Relaxed structures: CdZnBr4

In a sheet of CdZnBr4, every Zn atom was replaced by Mg, Cu or Hg. Each began in the structure of CdZnBr4, and the atoms and the in-plane lattice relaxed within its symmetry.

A sheet of CdMgBr4, relaxed in PBE (GPAW):
6
Lattice="6.8921 0 0 0 3.9633 0 0 0 16.0772" pbc="T T F"
Br 2.222 0 6.484
Br 5.813 1.982 6.515
Mg 0 0 8.039
Cd 3.446 1.982 8.039
Br 4.67 0 9.594
Br 1.079 1.982 9.562

A sheet of CdCuBr4, spin-polarized, unstable to distortion according to a learned potential, relaxed in PBE (GPAW):
6
Lattice="6.6769 0 0 0 3.9948 0 0 0 16.0829" pbc="T T F"
Br 1.99 0 6.54
Br 5.593 1.997 6.533
Cu 0 0 8.041
Cd 3.338 1.997 8.041
Br 4.687 0 9.543
Br 1.084 1.997 9.55

A sheet of CdHgBr4, relaxed in PBE (GPAW):
6
Lattice="7.1082 0 0 0 4.0938 0 0 0 16.2466" pbc="T T F"
Br 5.89 2.047 6.539
Br 2.41 0 6.55
Hg 0 0 8.123
Cd 3.554 2.047 8.123
Br 4.699 0 9.696
Br 1.218 2.047 9.708
